Rb2MgCl2Br2 (I4/mmm)

The starting structure is a calculated one, made by putting other elements into a structure from the Materials Project or the Crystallography Open Database and relaxing it with the learned potential PET-OMat.

Our DFT code relaxed the cell in r2SCAN, with our DFT code's soft PAW datasets, plane waves to 500 eV, Gaussian smearing of 0.02 eV. A copy was also relaxed with the hybrid HSE06 (VASP) and PBEsol (our DFT code).

Computing times, on virtual CPUs of a shared AMD EPYC server
Method | k-points | One run
r2SCAN (our DFT code) | 5×5×5 | 21 s on 1 CPU
PBEsol (our DFT code) | 5×5×5 | 17 s on 1 CPU
SCAN+rVV10 (VASP) | 5×5×5 | not given
r2SCAN+rVV10 (VASP) | 5×5×5 | not given
HISS (our DFT code) | 3×3×3 | 31 s on 1 CPU
HSE06 (VASP) | 3×3×3 | not given
One run is the wall time to compute the 7-atom cell from scratch, at fixed geometry with those k-points, plus any analysis of its bands, orbitals and charges, which differs between methods. Semilocal runs correct the energies, forces and stresses of HISS (our DFT code) and HSE06 (VASP) for a coarse k-mesh, and a single run's time leaves them out.

The formation energy's elemental references include the Br2 molecule. The HSE06 k-mesh is coarse, which can put its gap about 0.05 eV off.

The crystal is tetragonal (I4/mmm). Its primitive cell in JSON:
{"lattice_angstrom": [[0.0, -5.0312, 0.0], [-5.0312, 0.0, 0.0], [2.5156, -2.5156, -8.5151]], "species": ["Mg", "Cl", "Cl", "Br", "Br", "Rb", "Rb"], "fractional": [[0.0, 0.0, 0.0], [0.5, 0.0, 0.0], [0.0, 0.5, 0.0], [0.1578, 0.8422, 0.6844], [0.8422, 0.1578, 0.3156], [0.3615, 0.6385, 0.277], [0.6385, 0.3615, 0.723]]}

Mg has 2 Br at 2.69 and 4 Cl at 2.52 Å.

At 0 K, r2SCAN finds no imaginary vibration at the zone centre.

Property | r2SCAN | HSE06 | PBEsol
Band gap (eV) | 5.09 | 5.53 | 4.29
Formation energy (eV/atom) | −2.147 | −1.968 | −1.917
Volume per atom (Å³) | 30.79 | 31.29 | 30.06
Mean static permittivity | 6.4 | n/a | 7.0
Bulk modulus (GPa) | n/a | n/a | 21
Harmonic-mean electron mass (m_e) | 0.381 | 0.369 | 0.360

In r2SCAN the gap is indirect; the valence edge is mainly Br p; the conduction edge is mainly Rb s and Mg s.